Relaxed structures: CuInO2

In CuInO2, one O atom in 26 was replaced by Si or Ge. All runs used one cell of 52 atoms, in which the atoms and the lattice relaxed.

CuInO2 (R-3m), relaxed in r2SCAN+D3(BJ)-ATM:
{"group": "R-3m", "cell": {"a": 3.297, "c": 17.304}, "sites": [["Cu", "3a", 0, 0, 0], ["In", "3b", 0, 0, 0.5], ["O", "6c", 0, 0, 0.1055]]}

Si substituting for O in CuInO2 (R-3m), 1 in 26, spin-polarized, relaxed in HSE06:
{"group": "R3", "cell": {"a": 11.989, "c": 17.619}, "sites": [["Cu", "3a", 0, 0, 0.0317], ["Cu", "9b", 0.0378, 0.4419, 0.6672], ["Cu", "9b", 0.052, 0.8646, 0.3356], ["Cu", "9b", 0.1107, 0.7393, 0.6626], ["Cu", "9b", 0.1848, 0.0511, 0.6612], ["In", "3a", 0, 0, 0.4981], ["In", "9b", 0.0252, 0.4357, 0.1647], ["In", "9b", 0.053, 0.8654, 0.8198], ["In", "9b", 0.1039, 0.7449, 0.165], ["In", "9b", 0.1823, 0.0508, 0.1777], ["O", "3a", 0, 0, 0.1331], ["O", "9b", 0.0292, 0.4362, 0.561], ["O", "9b", 0.0312, 0.438, 0.7733], ["O", "9b", 0.0506, 0.8709, 0.4392], ["O", "9b", 0.0523, 0.8636, 0.232], ["O", "9b", 0.1017, 0.7431, 0.5566], ["O", "9b", 0.1087, 0.7407, 0.7694], ["O", "9b", 0.1789, 0.0497, 0.5571], ["O", "9b", 0.1848, 0.0519, 0.7651], ["Si", "3a", 0, 0, 0.9155]]}

Si substituting for O in CuInO2 (R-3m), 1 in 26, spin-polarized, relaxed in PBEsol:
{"group": "R3", "cell": {"a": 11.98, "c": 17.527}, "sites": [["Cu", "3a", 0, 0, 0.0305], ["Cu", "9b", 0.0417, 0.4427, 0.6676], ["Cu", "9b", 0.0528, 0.8634, 0.3357], ["Cu", "9b", 0.1132, 0.7394, 0.6627], ["Cu", "9b", 0.1884, 0.0521, 0.6607], ["In", "3a", 0, 0, 0.4982], ["In", "9b", 0.0248, 0.4355, 0.165], ["In", "9b", 0.053, 0.8658, 0.8193], ["In", "9b", 0.1034, 0.7449, 0.1644], ["In", "9b", 0.1825, 0.051, 0.1787], ["O", "3a", 0, 0, 0.1323], ["O", "9b", 0.0305, 0.4367, 0.5624], ["O", "9b", 0.0326, 0.4384, 0.7728], ["O", "9b", 0.0508, 0.871, 0.4387], ["O", "9b", 0.0523, 0.8634, 0.2328], ["O", "9b", 0.1015, 0.7429, 0.5577], ["O", "9b", 0.11, 0.7409, 0.7687], ["O", "9b", 0.1795, 0.0502, 0.5573], ["O", "9b", 0.1868, 0.0526, 0.7636], ["Si", "3a", 0, 0, 0.914]]}

Si substituting for O in CuInO2 (R-3m), 1 in 26, spin-polarized, relaxed in r2SCAN:
{"group": "R3", "cell": {"a": 11.981, "c": 17.58}, "sites": [["Cu", "3a", 0, 0, 0.0307], ["Cu", "9b", 0.039, 0.4414, 0.6674], ["Cu", "9b", 0.0527, 0.8637, 0.3355], ["Cu", "9b", 0.1112, 0.7396, 0.6627], ["Cu", "9b", 0.1873, 0.0518, 0.661], ["In", "3a", 0, 0, 0.4982], ["In", "9b", 0.0251, 0.4357, 0.1649], ["In", "9b", 0.0529, 0.8659, 0.8199], ["In", "9b", 0.1037, 0.7449, 0.1645], ["In", "9b", 0.1824, 0.051, 0.1782], ["O", "3a", 0, 0, 0.1322], ["O", "9b", 0.0296, 0.4361, 0.5618], ["O", "9b", 0.0319, 0.4381, 0.7729], ["O", "9b", 0.0507, 0.8711, 0.4388], ["O", "9b", 0.0524, 0.8636, 0.2324], ["O", "9b", 0.1011, 0.743, 0.5573], ["O", "9b", 0.1094, 0.7409, 0.7691], ["O", "9b", 0.1793, 0.0501, 0.5573], ["O", "9b", 0.1862, 0.0524, 0.7644], ["Si", "3a", 0, 0, 0.9151]]}

Si substituting for O in CuInO2 (R-3m), 1 in 26, spin-polarized, relaxed in r2SCAN+D3(BJ)-ATM:
{"group": "R3", "cell": {"a": 11.938, "c": 17.567}, "sites": [["Cu", "3a", 0, 0, 0.9692], ["Cu", "9b", 0.039, 0.594, 0.6706], ["Cu", "9b", 0.0518, 0.1871, 0.3391], ["Cu", "9b", 0.1086, 0.3732, 0.6659], ["Cu", "9b", 0.189, 0.1364, 0.6644], ["In", "3a", 0, 0, 0.5018], ["In", "9b", 0.0253, 0.5884, 0.169], ["In", "9b", 0.0511, 0.1825, 0.8216], ["In", "9b", 0.1023, 0.3584, 0.1684], ["In", "9b", 0.1868, 0.1339, 0.1803], ["O", "3a", 0, 0, 0.8677], ["O", "9b", 0.0249, 0.5905, 0.776], ["O", "9b", 0.0354, 0.5924, 0.5644], ["O", "9b", 0.0501, 0.1793, 0.4427], ["O", "9b", 0.0524, 0.1861, 0.2359], ["O", "9b", 0.1032, 0.3634, 0.7714], ["O", "9b", 0.1047, 0.3654, 0.5604], ["O", "9b", 0.1797, 0.1289, 0.5613], ["O", "9b", 0.1889, 0.1364, 0.7674], ["Si", "3a", 0, 0, 0.0847]]}

Ge substituting for O in CuInO2 (R-3m), 1 in 26, spin-polarized, relaxed in HSE06:
{"group": "R3", "cell": {"a": 11.996, "c": 17.636}, "sites": [["Cu", "3a", 0, 0, 0.9656], ["Cu", "9b", 0.039, 0.5947, 0.6711], ["Cu", "9b", 0.051, 0.185, 0.3391], ["Cu", "9b", 0.1087, 0.3715, 0.666], ["Cu", "9b", 0.1878, 0.1357, 0.6643], ["Ge", "3a", 0, 0, 0.0845], ["In", "3a", 0, 0, 0.502], ["In", "9b", 0.0257, 0.5882, 0.1684], ["In", "9b", 0.0508, 0.1826, 0.8216], ["In", "9b", 0.1025, 0.3584, 0.1687], ["In", "9b", 0.1886, 0.1353, 0.1815], ["O", "3a", 0, 0, 0.8647], ["O", "9b", 0.0255, 0.5906, 0.7772], ["O", "9b", 0.0358, 0.5933, 0.5643], ["O", "9b", 0.0494, 0.1788, 0.4431], ["O", "9b", 0.0518, 0.1849, 0.2352], ["O", "9b", 0.1031, 0.3629, 0.7723], ["O", "9b", 0.1045, 0.3646, 0.5599], ["O", "9b", 0.1796, 0.1291, 0.5608], ["O", "9b", 0.1894, 0.137, 0.7676]]}

Ge substituting for O in CuInO2 (R-3m), 1 in 26, spin-polarized, relaxed in PBEsol:
{"group": "R3", "cell": {"a": 11.983, "c": 17.544}, "sites": [["Cu", "3a", 0, 0, 0.0334], ["Cu", "9b", 0.043, 0.4437, 0.6677], ["Cu", "9b", 0.0531, 0.8624, 0.3361], ["Cu", "9b", 0.1145, 0.7377, 0.6621], ["Cu", "9b", 0.1887, 0.052, 0.6605], ["Ge", "3a", 0, 0, 0.9143], ["In", "3a", 0, 0, 0.498], ["In", "9b", 0.0245, 0.4354, 0.1651], ["In", "9b", 0.0533, 0.8649, 0.8175], ["In", "9b", 0.1036, 0.7452, 0.1643], ["In", "9b", 0.1828, 0.051, 0.1797], ["O", "3a", 0, 0, 0.1346], ["O", "9b", 0.0315, 0.4377, 0.5625], ["O", "9b", 0.0329, 0.4381, 0.773], ["O", "9b", 0.0509, 0.8708, 0.4389], ["O", "9b", 0.0525, 0.8628, 0.2333], ["O", "9b", 0.1017, 0.7421, 0.5572], ["O", "9b", 0.1108, 0.7399, 0.7682], ["O", "9b", 0.1794, 0.05, 0.5572], ["O", "9b", 0.1867, 0.0524, 0.7633]]}

Ge substituting for O in CuInO2 (R-3m), 1 in 26, spin-polarized, relaxed in r2SCAN:
{"group": "R3", "cell": {"a": 11.988, "c": 17.594}, "sites": [["Cu", "3a", 0, 0, 0.0332], ["Cu", "9b", 0.0396, 0.4419, 0.6675], ["Cu", "9b", 0.0527, 0.8633, 0.3358], ["Cu", "9b", 0.1116, 0.7385, 0.6623], ["Cu", "9b", 0.1874, 0.0517, 0.6608], ["Ge", "3a", 0, 0, 0.9149], ["In", "3a", 0, 0, 0.4981], ["In", "9b", 0.025, 0.4357, 0.165], ["In", "9b", 0.0533, 0.8651, 0.8185], ["In", "9b", 0.104, 0.7452, 0.1644], ["In", "9b", 0.1826, 0.051, 0.1789], ["O", "3a", 0, 0, 0.1342], ["O", "9b", 0.0302, 0.4367, 0.5618], ["O", "9b", 0.032, 0.4378, 0.7731], ["O", "9b", 0.0507, 0.871, 0.4389], ["O", "9b", 0.0526, 0.8631, 0.2327], ["O", "9b", 0.101, 0.7425, 0.5568], ["O", "9b", 0.1099, 0.7401, 0.7687], ["O", "9b", 0.1792, 0.0498, 0.5572], ["O", "9b", 0.1861, 0.0523, 0.7641]]}

Ge substituting for O in CuInO2 (R-3m), 1 in 26, spin-polarized, relaxed in r2SCAN+D3(BJ)-ATM:
{"group": "R3", "cell": {"a": 11.945, "c": 17.579}, "sites": [["Cu", "3a", 0, 0, 0.9667], ["Cu", "9b", 0.0404, 0.5951, 0.671], ["Cu", "9b", 0.0517, 0.1872, 0.3393], ["Cu", "9b", 0.109, 0.3737, 0.6658], ["Cu", "9b", 0.1896, 0.1369, 0.6642], ["Ge", "3a", 0, 0, 0.085], ["In", "3a", 0, 0, 0.5019], ["In", "9b", 0.0254, 0.5881, 0.169], ["In", "9b", 0.0511, 0.1827, 0.8209], ["In", "9b", 0.1024, 0.3582, 0.1684], ["In", "9b", 0.188, 0.1348, 0.1816], ["O", "3a", 0, 0, 0.8658], ["O", "9b", 0.0254, 0.591, 0.7764], ["O", "9b", 0.0368, 0.5933, 0.5647], ["O", "9b", 0.0499, 0.1792, 0.4427], ["O", "9b", 0.0524, 0.1861, 0.2361], ["O", "9b", 0.1037, 0.3639, 0.7714], ["O", "9b", 0.1045, 0.3655, 0.5603], ["O", "9b", 0.1797, 0.129, 0.5612], ["O", "9b", 0.1896, 0.1369, 0.7671]]}
